Relaxed structures: Ti6PtIn

One point defect at a time was put into Ti6PtIn: In-on-Ti antisite; O interstitial; C interstitial. The perfect cell has 32 atoms. Its lattice was held, and the atoms relaxed.

A neutral In-on-Ti antisite in Ti6PtIn (Pm-3), 32-atom cell, relaxed in r2SCAN:
{"group": "Imm2", "cell": {"a": 10.241, "b": 10.241, "c": 10.241}, "sites": [["In", "2a", 0, 0, 0.3735], ["In", "4d", 0, 0.2511, 0.9993], ["In", "4d", 0, 0.254, 0.5056], ["Pt", "4c", 0.2472, 0.5, 0.7456], ["Pt", "4c", 0.248, 0.5, 0.2511], ["Ti", "2a", 0, 0, 0.114], ["Ti", "2a", 0, 0, 0.6442], ["Ti", "2a", 0, 0, 0.8669], ["Ti", "2b", 0, 0.5, 0.1329], ["Ti", "2b", 0, 0.5, 0.3726], ["Ti", "2b", 0, 0.5, 0.6358], ["Ti", "2b", 0, 0.5, 0.8737], ["Ti", "8e", 0.1297, 0.2508, 0.2493], ["Ti", "8e", 0.1321, 0.2504, 0.7505], ["Ti", "8e", 0.2496, 0.3804, 0.9989], ["Ti", "8e", 0.25, 0.3771, 0.4971]]}

A neutral In-on-Ti antisite in Ti6PtIn (Pm-3), 32-atom cell, relaxed in PBEsol:
{"group": "Imm2", "cell": {"a": 10.145, "b": 10.145, "c": 10.145}, "sites": [["In", "2a", 0, 0, 0.3733], ["In", "4d", 0, 0.2513, 0.9991], ["In", "4d", 0, 0.254, 0.5058], ["Pt", "4c", 0.2475, 0.5, 0.7456], ["Pt", "4c", 0.2478, 0.5, 0.2508], ["Ti", "2a", 0, 0, 0.1135], ["Ti", "2a", 0, 0, 0.6441], ["Ti", "2a", 0, 0, 0.868], ["Ti", "2b", 0, 0.5, 0.1325], ["Ti", "2b", 0, 0.5, 0.3728], ["Ti", "2b", 0, 0.5, 0.6356], ["Ti", "2b", 0, 0.5, 0.8739], ["Ti", "8e", 0.1292, 0.251, 0.2492], ["Ti", "8e", 0.1319, 0.2505, 0.7507], ["Ti", "8e", 0.2496, 0.38, 0.9991], ["Ti", "8e", 0.25, 0.1229, 0.9969]]}

A neutral O interstitial in Ti6PtIn (Pm-3), 32-atom cell, relaxed in r2SCAN:
{"group": "Imm2", "cell": {"a": 10.241, "b": 10.241, "c": 10.241}, "sites": [["In", "4c", 0.2431, 0.5, 0.2505], ["In", "4c", 0.2494, 0.5, 0.754], ["O", "2a", 0, 0, 0.8704], ["Pt", "4d", 0, 0.2512, 0.502], ["Pt", "4d", 0, 0.2588, 0.0061], ["Ti", "4c", 0.1147, 0.5, 0.5036], ["Ti", "4c", 0.1197, 0, 0.5031], ["Ti", "4c", 0.1232, 0.5, 0.0031], ["Ti", "4c", 0.132, 0, 0.0047], ["Ti", "4d", 0, 0.1289, 0.2473], ["Ti", "4d", 0, 0.1369, 0.7387], ["Ti", "4d", 0, 0.3681, 0.2529], ["Ti", "4d", 0, 0.3714, 0.7658], ["Ti", "8e", 0.2463, 0.2493, 0.3839], ["Ti", "8e", 0.2494, 0.2496, 0.1241]]}

A neutral O interstitial in Ti6PtIn (Pm-3), 32-atom cell, relaxed in PBEsol:
{"group": "Imm2", "cell": {"a": 10.145, "b": 10.145, "c": 10.145}, "sites": [["In", "4c", 0.2441, 0.5, 0.2507], ["In", "4c", 0.2498, 0.5, 0.7543], ["O", "2a", 0, 0, 0.8708], ["Pt", "4d", 0, 0.2513, 0.5017], ["Pt", "4d", 0, 0.2581, 0.0057], ["Ti", "4c", 0.115, 0.5, 0.5032], ["Ti", "4c", 0.1196, 0, 0.5035], ["Ti", "4c", 0.1235, 0.5, 0.0034], ["Ti", "4c", 0.1324, 0, 0.0052], ["Ti", "4d", 0, 0.1289, 0.2472], ["Ti", "4d", 0, 0.1382, 0.7404], ["Ti", "4d", 0, 0.3688, 0.2528], ["Ti", "4d", 0, 0.3731, 0.764], ["Ti", "8e", 0.247, 0.2495, 0.3834], ["Ti", "8e", 0.2495, 0.2497, 0.1242]]}

A neutral C interstitial in Ti6PtIn (Pm-3), 32-atom cell, relaxed in r2SCAN:
33
Lattice="5.1207 -5.1207 -5.1207 -5.1207 -5.1207 -5.1207 -5.1207 5.1207 -5.1207" pbc="T T T"
Ti -3.707 -4.956 -12.621
Ti -5.113 -2.507 -11.458
Ti -2.58 -1.249 -10.252
Ti -2.472 -6.37 -10.224
Pt -5.081 -5.097 -10.228
Ti -2.607 -3.894 -10.227
Ti -7.868 -1.279 -10.116
Ti -0.04 -2.973 -9.2
Ti 0.035 -7.732 -8.982
Ti -5.136 -2.564 -9.01
C 0.45 -1.226 -8.449
Ti -3.846 -5.156 -7.654
Ti 1.26 -5.132 -7.668
In -7.63 -2.59 -7.655
In -2.549 -2.597 -7.691
Ti -6.239 -0.022 -7.683
Ti -3.878 -0.044 -7.691
Ti -1.205 -0.036 -7.722
In -2.536 2.522 -7.666
Ti -1.233 -5.175 -7.614
Ti 0.057 -2.505 -6.471
Ti -5.103 2.534 -6.47
Ti -5.066 -2.68 -6.319
Ti -2.495 -1.244 -5.158
Pt -5.084 -0.181 -5.163
Pt -0.009 -5.096 -5.131
Ti -2.449 -3.903 -5.114
Ti 2.518 -3.914 -5.121
Ti -2.509 1.17 -5.133
Pt -5.143 5.093 -5.146
Ti 0.043 -2.507 -3.939
In -2.506 -2.506 -2.586
Ti -1.181 -0.005 -2.549

A neutral C interstitial in Ti6PtIn (Pm-3), 32-atom cell, relaxed in PBEsol:
33
Lattice="5.0723 -5.0723 -5.0723 -5.0723 -5.0723 -5.0723 -5.0723 5.0723 -5.0723" pbc="T T T"
Ti -3.661 -4.9 -12.479
Ti -5.062 -2.484 -11.349
Ti -2.561 -1.239 -10.157
Pt -0.022 -0.027 -10.157
Ti -2.46 -6.317 -10.124
Pt -5.037 -5.059 -10.124
Ti -2.577 -3.854 -10.128
Ti -7.787 -1.268 -10.015
Ti -0.057 -2.945 -9.117
Ti 0.034 -7.661 -8.89
Ti -5.087 -2.543 -8.922
C 0.488 -1.212 -8.394
Ti -3.811 -5.11 -7.582
Ti 1.245 -5.081 -7.6
In -7.563 -2.562 -7.581
In -2.524 -2.57 -7.621
Ti -6.183 -0.018 -7.617
Ti -3.834 -0.043 -7.627
Ti -1.18 -0.044 -7.641
In -2.509 2.494 -7.589
Ti -1.229 -5.127 -7.546
Ti 0.054 -2.483 -6.418
Ti -5.053 2.508 -6.407
Ti -5.023 -2.645 -6.265
Pt -0.011 -5.049 -5.087
Ti -2.448 -3.864 -5.068
Ti 2.503 -3.87 -5.073
Ti -2.471 -1.241 -5.112
Pt -5.038 -0.178 -5.118
Ti -2.492 1.162 -5.081
Ti 0.042 -2.493 -3.896
In -2.48 -2.476 -2.563
Ti -1.176 -0.001 -2.526
